VPt4Se8Te2 (P3m1)

The starting structure is that of PtSe2 (P-3m1), with 1/5 of the Pt replaced by V and 1/5 of the Se replaced by Te in one ordered arrangement.

We optimised the atoms and lattice with plane-wave rVV10 in our DFT code, keeping the symmetry. For comparison we relaxed it with r2SCAN+D3(BJ) (our DFT code) and optPBE-vdW (VASP).

Computing times, on virtual CPUs of a shared AMD EPYC server
Method | k-points | One run
rVV10 (our DFT code) | 10×10×1 | 72 s on 2 CPUs
optPBE-vdW (VASP) | 10×10×1 | not given
r2SCAN+D3(BJ) (our DFT code) | 10×10×1 | 3 min on 2 CPUs
PBEsol+DMFT (w2dynamics) | 10×10×2 | not given
One run is the wall time to compute the 15-atom cell from scratch, at fixed geometry with those k-points, plus any analysis of its bands, orbitals and charges, which differs between methods. DMFT's k-points and times are for primitive cells, which can have fewer atoms, and one run covers its bands and all the iterations of its loop.

optPBE-vdW is a nonlocal van der Waals functional whose exchange was fitted to molecular dimers. The spins were started parallel, and another order may lie lower. The geometry comes from the rVV10 functional, which tends to make lattice constants too large, by up to about 3%.

The crystal is trigonal (P3m1). Its primitive cell in fractional coordinates:
a, b, c = 3.837, 3.837, 26.874 Å; α, β, γ = 90°, 90°, 120°
V 0 0 0.0088
Se 0.6667 0.3333 0.1562
Se 0.3333 0.6667 0.0564
Se 0.6667 0.3333 0.3471
Se 0.3333 0.6667 0.2537
Se 0.3333 0.6667 0.445
Se 0.6667 0.3333 0.7454
Se 0.3333 0.6667 0.6536
Se 0.3333 0.6667 0.843
Te 0.6667 0.3333 0.5473
Te 0.6667 0.3333 0.9451
Pt 0 0 0.2052
Pt 0 0 0.3962
Pt 0 0 0.603
Pt 0 0 0.7941

Method | Formation energy (eV/atom) | Spin moment per atom (μB) | Volume per atom (Å³) | Bulk modulus (GPa)
rVV10 | −0.351 | 0.10 | 22.84 | 50
r2SCAN+D3(BJ) | −0.462 | 0.10 | 21.89 | n/a
optPBE-vdW | −0.374 | 0.09 | 23.35 | n/a

It has no band gap in rVV10, and the states at the Fermi level are mainly V d and Se p. The hybrid HSE06+D3(BJ) in our DFT code has no result, as its electronic state failed the program's own checks. The hybrid HSE06+D3(BJ) in the program VASP has no result, as it failed a test of convergence. Dynamical mean-field theory (PBEsol+DMFT in w2dynamics; U = 4.9 eV and J = 0.64 eV on V d; a static U of 3 eV on Se p and 2 eV on Te p) describes the paramagnet at 600 K. Such results depend on U and J, and some true Mott insulators stay metals. The paramagnet is a metal whose quasiparticles are damped, so its mass enhancement is rough. It has a mass enhancement of 2.7 and unscreened d moments of up to 1.8 μB.

At 0 K, rVV10 finds no imaginary vibration at the zone centre, though r2SCAN+D3(BJ) finds a vibration that is very soft or unstable.